Relaxed structures: Li2PdH4

Biaxial strain was applied to Li2PdH4 in the (001) plane. Positive strain is tensile. Indices refer to the conventional cell of the ordered crystal (I4/mmm). The atoms and the rest of the lattice relaxed, so that the only stress is the imposed one.

Li2PdH4 (I4/mmm), -3% biaxial strain in the (001) plane, relaxed in PBE (VASP):
{"group": "I4/mmm", "cell": {"a": 4.695, "c": 5.7}, "sites": [["H", "8h", 0.2472, 0.2472, 0], ["Li", "4d", 0, 0.5, 0.25], ["Pd", "2a", 0, 0, 0]]}

Li2PdH4 (I4/mmm), -1.5% biaxial strain in the (001) plane, relaxed in PBE (VASP):
{"group": "I4/mmm", "cell": {"a": 4.767, "c": 5.677}, "sites": [["H", "8h", 0.2438, 0.2438, 0], ["Li", "4d", 0, 0.5, 0.25], ["Pd", "2a", 0, 0, 0]]}

Li2PdH4 (I4/mmm), +1.5% biaxial strain in the (001) plane, relaxed in PBE (VASP):
{"group": "I4/mmm", "cell": {"a": 4.913, "c": 5.642}, "sites": [["H", "8h", 0.2372, 0.2372, 0], ["Li", "4d", 0, 0.5, 0.25], ["Pd", "2a", 0, 0, 0]]}

Li2PdH4 (I4/mmm), +3% biaxial strain in the (001) plane, relaxed in PBE (VASP):
{"group": "I4/mmm", "cell": {"a": 4.985, "c": 5.629}, "sites": [["H", "8h", 0.234, 0.234, 0], ["Li", "4d", 0, 0.5, 0.25], ["Pd", "2a", 0, 0, 0]]}

Li2PdH4 (I4/mmm), +3% biaxial strain in the (001) plane, other dimensions held, relaxed in PBE (VASP):
{"group": "I4/mmm", "cell": {"a": 4.985, "c": 5.658}, "sites": [["H", "8h", 0.2341, 0.2341, 0], ["Li", "4d", 0, 0.5, 0.25], ["Pd", "2a", 0, 0, 0]]}
